Relaxed structures: Mn3Co2PtNi2

Biaxial strain was applied to Mn3Co2PtNi2 in the (001) plane. Positive strain is tensile. Indices refer to the conventional cell of the ordered crystal (Fmm2). On the tetragonal axes of the simpler crystal in which Mn and Co aren't told apart, (001) is of the type {001}. The atoms and the rest of the lattice relaxed, so that the only stress is the imposed one.

Mn3Co2PtNi2 (started in Fmm2), spin-polarized, relaxed in r2SCAN (doubtful: it relaxed to a cell whose proportions differ from the given one's by over 8%):
{"group": "Cmm2", "cell": {"a": 6.906, "b": 7.641, "c": 7.628}, "sites": [["Co", "4d", 0.2438, 0, 0.2508], ["Co", "4d", 0.2439, 0.5, 0.7508], ["Mn", "2a", 0, 0, 0.5081], ["Mn", "2b", 0, 0.5, 0.0082], ["Mn", "4e", 0, 0.245, 0.7478], ["Mn", "4e", 0, 0.2555, 0.2474], ["Ni", "4c", 0.25, 0.25, 0.4981], ["Ni", "4c", 0.25, 0.25, 0.9981], ["Pt", "2a", 0, 0, 0.9989], ["Pt", "2b", 0, 0.5, 0.4989]]}

Mn3Co2PtNi2 (Fmm2), -2.4% biaxial strain in the (001) plane, spin-polarized, relaxed in PBEsol (doubtful):
{"group": "Fmm2", "cell": {"a": 6.881, "b": 6.952, "c": 7.464}, "sites": [["Co", "8d", 0.241, 0, 0.2511], ["Mn", "4a", 0, 0, 0.5137], ["Mn", "8c", 0, 0.2457, 0.7451], ["Ni", "8b", 0.25, 0.25, 0.4993], ["Pt", "4a", 0, 0, 0.9954]]}

Mn3Co2PtNi2 (Fmm2), -2.4% biaxial strain in the (001) plane, spin-polarized, relaxed in r2SCAN (doubtful: it relaxed to a cell whose proportions differ from the given one's by over 8%):
{"group": "Fmm2", "cell": {"a": 6.738, "b": 7.46, "c": 7.795}, "sites": [["Co", "8d", 0.242, 0, 0.7487], ["Mn", "4a", 0, 0, 0.4912], ["Mn", "8c", 0, 0.2437, 0.2526], ["Ni", "8b", 0.25, 0.25, 0.0024], ["Pt", "4a", 0, 0, 0.0015]]}

Mn3Co2PtNi2 (Fmm2), -1.2% biaxial strain in the (001) plane, spin-polarized, relaxed in PBEsol (doubtful):
{"group": "Fmm2", "cell": {"a": 6.965, "b": 7.037, "c": 7.382}, "sites": [["Co", "8d", 0.2412, 0, 0.749], ["Mn", "4a", 0, 0, 0.4864], ["Mn", "8c", 0, 0.2462, 0.2551], ["Ni", "8b", 0.25, 0.25, 0.0003], ["Pt", "4a", 0, 0, 0.0049]]}

Mn3Co2PtNi2 (Fmm2), -1.2% biaxial strain in the (001) plane, spin-polarized, relaxed in r2SCAN (doubtful: it relaxed to a cell whose proportions differ from the given one's by over 8%):
{"group": "Fmm2", "cell": {"a": 6.821, "b": 7.552, "c": 7.713}, "sites": [["Co", "8d", 0.2429, 0, 0.2511], ["Mn", "4a", 0, 0, 0.5085], ["Mn", "8c", 0, 0.2443, 0.7475], ["Ni", "8b", 0.25, 0.25, 0.4978], ["Pt", "4a", 0, 0, 0.9986]]}

Mn3Co2PtNi2 (Fmm2), +1.2% biaxial strain in the (001) plane, spin-polarized, relaxed in PBEsol (doubtful):
{"group": "Fmm2", "cell": {"a": 7.134, "b": 7.208, "c": 7.217}, "sites": [["Co", "8d", 0.2413, 0, 0.749], ["Mn", "4a", 0, 0, 0.4862], ["Mn", "8c", 0, 0.247, 0.2556], ["Ni", "8b", 0.25, 0.25, 0.4996], ["Pt", "4a", 0, 0, 0.0054]]}

Mn3Co2PtNi2 (Fmm2), +1.2% biaxial strain in the (001) plane, spin-polarized, relaxed in r2SCAN (doubtful: it relaxed to a cell whose proportions differ from the given one's by over 8%):
{"group": "Fmm2", "cell": {"a": 6.986, "b": 7.735, "c": 7.539}, "sites": [["Co", "8d", 0.2446, 0, 0.2506], ["Mn", "4a", 0, 0, 0.5079], ["Mn", "8c", 0, 0.2451, 0.7477], ["Ni", "8b", 0.25, 0.25, 0.4982], ["Pt", "4a", 0, 0, 0.9991]]}

Mn3Co2PtNi2 (Fmm2), +2.4% biaxial strain in the (001) plane, spin-polarized, relaxed in PBEsol (doubtful):
{"group": "Fmm2", "cell": {"a": 7.219, "b": 7.294, "c": 7.136}, "sites": [["Co", "8d", 0.241, 0, 0.7488], ["Mn", "4a", 0, 0, 0.4861], ["Mn", "8c", 0, 0.2472, 0.256], ["Ni", "8b", 0.25, 0.25, 0.4992], ["Pt", "4a", 0, 0, 0.0058]]}

Mn3Co2PtNi2 (Fmm2), +2.4% biaxial strain in the (001) plane, spin-polarized, relaxed in r2SCAN (doubtful: it relaxed to a cell whose proportions differ from the given one's by over 8%):
{"group": "Fmm2", "cell": {"a": 7.069, "b": 7.827, "c": 7.446}, "sites": [["Co", "8d", 0.2452, 0, 0.2503], ["Mn", "4a", 0, 0, 0.5074], ["Mn", "8c", 0, 0.2452, 0.7478], ["Ni", "8b", 0.25, 0.25, 0.4986], ["Pt", "4a", 0, 0, 0.9992]]}

Mn3Co2PtNi2 (Fmm2), +2.4% biaxial strain in the (001) plane, other dimensions held, spin-polarized, relaxed in PBEsol (doubtful):
{"group": "Fmm2", "cell": {"a": 7.219, "b": 7.294, "c": 7.3}, "sites": [["Co", "8d", 0.2414, 0, 0.251], ["Mn", "4a", 0, 0, 0.5131], ["Mn", "8c", 0, 0.2472, 0.7444], ["Ni", "8b", 0.25, 0.25, 0.0007], ["Pt", "4a", 0, 0, 0.9946]]}

Mn3Co2PtNi2 (Fmm2), +2.4% biaxial strain in the (001) plane, other dimensions held, spin-polarized, relaxed in r2SCAN (doubtful: it relaxed to a cell whose proportions differ from the given one's by over 8%):
{"group": "Fmm2", "cell": {"a": 7.069, "b": 7.827, "c": 7.629}, "sites": [["Co", "8d", 0.245, 0, 0.2504], ["Mn", "4a", 0, 0, 0.5072], ["Mn", "8c", 0, 0.2451, 0.7482], ["Ni", "8b", 0.25, 0.25, 0.4981], ["Pt", "4a", 0, 0, 0.9996]]}
